Computed properties of MgHgZnO3 (P3m1)

This crystal was derived from MgCdZnO3 (P3m1; itself made from ZnO by substitution) by replacing Cd by Hg.

How was it computed?
We optimised the atoms and lattice with plane-wave PBEsol, keeping the symmetry. We then ran the hybrid HSE03 on the result. For comparison we relaxed it with the machine-learned potential MACE-MPA-0.

Computing times, on virtual CPUs of a shared Intel Xeon (Granite Rapids) server
Method | k-points | One run
PBEsol | 13×13×5 | 36 s on 1 CPU
r2SCAN | 13×13×5 | 53 s on 1 CPU
HSE03 | 7×7×3 | 1.8 min on 2 CPUs
MACE-MPA-0 | n/a | 1.3 s on 1 CPU
One run is the wall time to compute the 6-atom cell from scratch, at fixed geometry with those k-points, plus any analysis of its bands, orbitals and charges, which differs between methods.

Spin-orbit coupling is left out of the properties listed below, though the crystal holds Hg.

Where are the atoms?
{"space_group": "P3m1 (No. 156)", "abc_angstrom": [3.301, 3.301, 8.493], "angles": [90, 90, 120], "sites": [["O", "1c", 0.6667, 0.3333, 0.9097], ["O", "1b", 0.3333, 0.6667, 0.6119], ["O", "1a", 0, 0, 0.2124], ["Mg", "1c", 0.6667, 0.3333, 0.6782], ["Zn", "1a", 0, 0, 0.9862], ["Hg", "1b", 0.3333, 0.6667, 0.3516]]}

What does the calculation predict?
Property | Method and value
Band gap (eV) | PBEsol gives 0.00, HSE03 gives 0.80
Formation energy (eV/atom) | PBEsol gives −1.404, MACE-MPA-0 gives −1.501
Volume per atom (Å³) | PBEsol gives 13.36, MACE-MPA-0 gives 14.06
Bulk modulus (GPa) | PBEsol gives 114, MACE-MPA-0 gives 95
Shear modulus (GPa) | PBEsol gives 26, MACE-MPA-0 gives 29
Highest TO phonon at Γ (cm⁻¹) | PBEsol gives 575, MACE-MPA-0 gives 554

It has no band gap in PBEsol.

What is known of its stability?
At 0 K, PBEsol finds no imaginary vibration at the zone centre.